Relaxed structures: LaNiGe3

Films of LaNiGe3 with (100) faces were cut to different thicknesses. Each has the bulk's composition, and bare surfaces. Indices refer to the conventional cell of the ordered crystal (I4mm). The in-plane lattice was held at the bulk's, and all atoms relaxed.

LaNiGe3 (I4mm), relaxed in LDA (CP2K):
{"group": "I4mm", "cell": {"a": 4.338, "c": 9.506}, "sites": [["Ge", "2a", 0, 0, 0.5794], ["Ge", "4b", 0, 0.5, 0.2429], ["La", "2a", 0, 0, 0.9991], ["Ni", "2a", 0, 0, 0.3383]]}

The (100) surface of LaNiGe3 (I4mm), 4.4 Å film, relaxed in r2SCAN (our DFT code):
10
Lattice="9.6759 0 0 0 4.4069 0 0 0 15.1838" pbc="T T F"
Ge 2.293 0 6.261
Ge 7.182 0 6.447
Ge 0.821 2.203 6.468
La 4.812 2.203 6.589
Ni 8.14 2.203 6.817
Ni 3.302 0 8.367
La 9.65 0 8.595
Ge 5.659 0 8.716
Ge 2.344 2.203 8.737
Ge 7.131 2.203 8.922

The (100) surface of LaNiGe3 (I4mm), 4.4 Å film, relaxed in PBEsol (our DFT code):
10
Lattice="9.5998 0 0 0 4.3682 0 0 0 15.1838" pbc="T T F"
Ge 2.292 0 6.26
Ge 0.813 2.184 6.449
Ge 7.115 0 6.462
La 4.767 2.184 6.621
Ni 8.078 2.184 6.811
Ni 3.279 0 8.372
La 9.567 0 8.562
Ge 5.613 0 8.735
Ge 2.315 2.184 8.722
Ge 7.092 2.184 8.924

The (100) surface of LaNiGe3 (I4mm), 4.4 Å film, relaxed in LDA (CP2K):
10
Lattice="9.5062 0 0 0 4.3383 0 0 0 15.1838" pbc="T T F"
Ge 2.256 0 6.264
Ge 7.079 0 6.464
Ge 0.781 2.169 6.459
La 4.73 2.169 6.59
Ni 7.993 2.169 6.833
Ni 3.24 0 8.35
La 9.483 0 8.594
Ge 5.535 0 8.725
Ge 2.326 2.169 8.72
Ge 7.009 2.169 8.92

The (100) surface of LaNiGe3 (I4mm), 6.6 Å film, relaxed in r2SCAN (our DFT code):
15
Lattice="9.6759 0 0 0 4.4069 0 0 0 17.3676" pbc="T T F"
Ge 2.353 0 6.418
Ge 7.254 0 6.404
Ge 0.81 2.203 6.409
La 4.812 2.203 6.626
Ni 8.156 2.203 6.687
Ni 3.22 0 8.684
Ge 5.567 0 8.684
La 9.618 0 8.684
Ge 2.286 2.203 8.684
Ge 7.123 2.203 8.684
La 4.812 2.203 10.742
Ni 8.156 2.203 10.681
Ge 2.353 0 10.95
Ge 7.254 0 10.963
Ge 0.81 2.203 10.959

The (100) surface of LaNiGe3 (I4mm), 6.6 Å film, relaxed in PBEsol (our DFT code):
15
Lattice="9.5998 0 0 0 4.3682 0 0 0 17.3676" pbc="T T F"
Ge 2.348 0 6.436
Ge 7.185 0 6.413
Ge 0.799 2.184 6.418
La 4.766 2.184 6.656
Ni 8.089 2.184 6.679
Ni 3.204 0 8.684
Ge 5.532 0 8.684
La 9.544 0 8.684
Ge 2.266 2.184 8.684
Ge 7.079 2.184 8.684
La 4.766 2.184 10.712
Ni 8.089 2.184 10.689
Ge 2.348 0 10.932
Ge 0.799 2.184 10.95
Ge 7.185 0 10.955

The (100) surface of LaNiGe3 (I4mm), 6.6 Å film, relaxed in LDA (CP2K):
15
Lattice="9.5062 0 0 0 4.3383 0 0 0 17.3676" pbc="T T F"
Ge 2.318 0 6.447
Ge 7.135 0 6.406
Ge 0.772 2.169 6.434
La 4.728 2.169 6.654
Ni 8.005 2.169 6.699
Ni 3.165 0 8.684
Ge 5.459 0 8.684
La 9.453 0 8.684
Ge 2.258 2.169 8.684
Ge 7.024 2.169 8.684
La 4.728 2.169 10.713
Ni 8.005 2.169 10.668
Ge 2.318 0 10.92
Ge 0.772 2.169 10.934
Ge 7.135 0 10.961

The (100) surface of LaNiGe3 (I4mm), 8.7 Å film, relaxed in r2SCAN (our DFT code):
20
Lattice="9.6759 0 0 0 4.4069 0 0 0 19.5513" pbc="T T F"
Ge 2.358 0 6.413
Ge 7.26 0 6.446
Ge 0.837 2.203 6.423
La 4.809 2.203 6.633
Ni 8.173 2.203 6.708
Ge 5.574 0 8.635
Ge 2.317 2.203 8.633
Ni 3.237 0 8.704
La 9.637 0 8.683
Ge 7.135 2.203 8.711
Ge 2.297 0 10.84
Ni 8.075 2.203 10.847
Ge 7.155 0 10.919
Ge 0.736 2.203 10.916
La 4.799 2.203 10.868
Ni 3.335 0 12.843
La 9.646 0 12.919
Ge 5.675 0 13.128
Ge 2.422 2.203 13.105
Ge 7.196 2.203 13.138

The (100) surface of LaNiGe3 (I4mm), 8.7 Å film, relaxed in PBEsol (our DFT code):
20
Lattice="9.5998 0 0 0 4.3682 0 0 0 19.5513" pbc="T T F"
Ge 2.349 0 6.441
Ge 0.819 2.184 6.441
Ge 7.199 0 6.455
La 4.769 2.184 6.672
Ni 8.102 2.184 6.709
Ge 5.536 0 8.647
Ge 2.298 2.184 8.647
Ni 3.22 0 8.71
La 9.555 0 8.694
Ge 7.086 2.184 8.72
Ge 2.286 0 10.831
Ni 8.02 2.184 10.842
Ge 7.098 0 10.904
Ge 0.736 2.184 10.904
La 4.755 2.184 10.858
Ni 3.302 0 12.842
La 9.569 0 12.879
Ge 5.618 0 13.11
Ge 2.399 2.184 13.096
Ge 7.149 2.184 13.11

The (100) surface of LaNiGe3 (I4mm), 8.7 Å film, relaxed in LDA (CP2K):
20
Lattice="9.5062 0 0 0 4.3383 0 0 0 19.5513" pbc="T T F"
Ge 2.314 0 6.466
Ge 7.154 0 6.455
Ge 0.789 2.169 6.467
La 4.733 2.169 6.679
Ni 8.016 2.169 6.736
Ge 5.468 0 8.647
Ni 3.184 0 8.72
La 9.462 0 8.708
Ge 2.286 2.169 8.654
Ge 7.029 2.169 8.726
Ge 2.276 0 10.825
La 4.708 2.169 10.843
Ni 7.937 2.169 10.832
Ge 7.039 0 10.897
Ge 0.715 2.169 10.904
Ni 3.263 0 12.815
La 9.487 0 12.873
Ge 5.542 0 13.084
Ge 2.401 2.169 13.096
Ge 7.067 2.169 13.086
